Computed properties of AuSn4Sb (R-3m)

This crystal was modelled from AuIn4Sb (R-3m; itself made from AuIn2 by substitution) by replacing In by Sn.

We optimised the atoms and lattice with plane-wave r2SCAN in our DFT code, keeping the symmetry. For comparison we relaxed it with PBEsol (our DFT code) and the machine-learned potential PET-OMat-S.

Computing times, on virtual CPUs of a shared AMD EPYC server
Method | k-points | One run
r2SCAN (our DFT code) | 10×10×10 | 1.7 min on 1 CPU
r2SCAN (VASP) | 10×10×10 | not given
PBEsol (our DFT code) | 10×10×10 | 65 s on 1 CPU
v2-sregTM (VASP) | 10×10×10 | not given
r2SCAN+D3(BJ)-ATM (our DFT code) | 10×10×10 | 59 s on 1 CPU
HSE06 (our DFT code) | 10×10×10 | 44 s on 16 CPUs
PET-OMat-S | n/a | under 1 s on 1 CPU
One run is the wall time to compute the 6-atom cell from scratch, at fixed geometry with those k-points, plus any analysis of its bands, orbitals and charges, which differs between methods.

The cell's proportions changed by 27% as it relaxed. A machine-learned potential finds that this structure, once disturbed, distorts and gains at least 16 meV per atom. The density of states is a broadened average over interpolated bands, and can be 20% or more from the value at the Fermi level itself.

Property | Method and value
Formation energy (eV/atom) | r2SCAN gives 0.074, PBEsol gives −0.032, PET-OMat-S gives −0.016
Volume per atom (Å³) | r2SCAN gives 28.10, PBEsol gives 27.32, PET-OMat-S gives 28.99
Bulk modulus (GPa) | PET-OMat-S gives 41
Density of states within 0.4 eV of E_F (states/eV per atom) | r2SCAN gives 0.43, PBEsol gives 0.45

It has no band gap in r2SCAN. It has none in HSE06 either.

At 0 K, PET-OMat-S finds it unstable, with imaginary vibration in a supercell of 24 atoms (down to 35i cm⁻¹). In r2SCAN it is unstable against its elements.

Trigonal, R-3m (No. 166, hexagonal axes), with a = 4.322 Å, c = 31.268 Å
Sn 6c (0, 0, 0.1085), 6c (0, 0, 0.3743)
Sb 3b (0, 0, 1/2)
Au 3a (0, 0, 0)